KNaIn2I2Br2 (P2/m)

This crystal was derived from KNaIn2I4 (P2/m) by replacing 50% of the I by Br in an ordered pattern.

We optimised the atoms and lattice with plane-wave HSE06 in our DFT code, keeping the symmetry. We then ran PBEsol+SOC (VASP) on the result. For comparison we relaxed it with r2SCAN (our DFT code).

Computing times, on virtual CPUs of a shared AMD EPYC server
Method | k-points | One run
HSE06 (our DFT code) | 3×5×3 | 55 s on 2 CPUs
r2SCAN (our DFT code) | 3×5×3 | 51 s on 1 CPU
PBEsol+SOC (VASP) | 3×5×3 | not given
SCAN (GPAW) | 3×5×3 | not given
TASK (VASP) | 3×5×3 | not given
DD-r2SCANH (VASP) | 2×3×2 | not given
One run is the wall time to compute the 8-atom cell from scratch, at fixed geometry with those k-points, plus any analysis of its bands, orbitals and charges, which differs between methods. One run of DD-r2SCANH (VASP) leaves out the run for its permittivity.

The formation energy's elemental references include the Br2 molecule and the I2 molecule.

{"space_group": "P2/m (No. 10)", "abc_angstrom": [8.336, 4.709, 8.424], "angles": [90, 110.34, 90], "sites": [["Na", "1e", 0.5, 0.5, 0], ["K", "1a", 0, 0, 0], ["In", "1f", 0, 0.5, 0.5], ["In", "1g", 0.5, 0, 0.5], ["I", "2m", 0.7303, 0, 0.2295], ["Br", "2n", 0.2522, 0.5, 0.2432]]}

K has 4 Br at 3.34 and 2 I at 3.44 Å; Na has 2 Br at 3.38 and 4 I at 3.22 Å.

Band gap (eV): HSE06 gives 3.16, r2SCAN gives 2.76, PBEsol+SOC gives 2.24
Formation energy (eV/atom): HSE06 gives −1.155, r2SCAN gives −1.250
Volume per atom (Å³): HSE06 gives 38.76, r2SCAN gives 37.82
Harmonic-mean hole mass (m_e): r2SCAN gives 0.84

In HSE06 the gap is direct. Local-orbital LDA in the program SIESTA disagrees on the volume per atom, giving 34.13 Å³. TASK in the program VASP disagrees on the band gap, giving 4.14 eV.

At 0 K, HSE06 finds it unstable, with imaginary vibration at the zone centre (down to 57i cm⁻¹).